Relaxed structures: MgZn3O4

A uniaxial stress strained MgZn3O4 along [0001]. Positive strain is tensile. The atoms and the rest of the lattice relaxed, so that the only stress is the imposed one.

MgZn3O4 (P3m1), -1% uniaxial strain along [0001], relaxed in PBE (VASP):
{"group": "P3m1", "cell": {"a": 3.303, "c": 10.415}, "sites": [["Mg", "1a", 0, 0, 0.2465], ["O", "1a", 0, 0, 0.4381], ["O", "1a", 0, 0, 0.9427], ["O", "1c", "2/3", "1/3", 0.1937], ["O", "1c", "2/3", "1/3", 0.6912], ["Zn", "1a", 0, 0, 0.7493], ["Zn", "1c", "2/3", "1/3", 0.0011], ["Zn", "1c", "2/3", "1/3", 0.498]]}

MgZn3O4 (P3m1), -2% uniaxial strain along [0001], relaxed in PBE (VASP):
{"group": "P3m1", "cell": {"a": 3.313, "c": 10.309}, "sites": [["Mg", "1a", 0, 0, 0.2457], ["O", "1a", 0, 0, 0.4389], ["O", "1a", 0, 0, 0.9437], ["O", "1c", "2/3", "1/3", 0.1945], ["O", "1c", "2/3", "1/3", 0.6921], ["Zn", "1a", 0, 0, 0.7484], ["Zn", "1c", "2/3", "1/3", 0.0002], ["Zn", "1c", "2/3", "1/3", 0.4971]]}

MgZn3O4 (P3m1), -3% uniaxial strain along [0001], relaxed in PBE (VASP):
{"group": "P3m1", "cell": {"a": 3.324, "c": 10.204}, "sites": [["Mg", "1a", 0, 0, 0.2447], ["O", "1a", 0, 0, 0.4398], ["O", "1a", 0, 0, 0.9448], ["O", "1c", "2/3", "1/3", 0.1955], ["O", "1c", "2/3", "1/3", 0.6931], ["Zn", "1a", 0, 0, 0.7475], ["Zn", "1c", "2/3", "1/3", 0.496], ["Zn", "1c", "2/3", "1/3", 0.9993]]}

MgZn3O4 (P3m1), -3% uniaxial strain along [0001], other dimensions held, relaxed in PBE (VASP):
{"group": "P3m1", "cell": {"a": 3.293, "c": 10.204}, "sites": [["Mg", "1a", 0, 0, 0.2453], ["O", "1a", 0, 0, 0.4391], ["O", "1a", 0, 0, 0.9442], ["O", "1c", "2/3", "1/3", 0.1951], ["O", "1c", "2/3", "1/3", 0.6924], ["Zn", "1a", 0, 0, 0.748], ["Zn", "1c", "2/3", "1/3", 0.4965], ["Zn", "1c", "2/3", "1/3", 0]]}
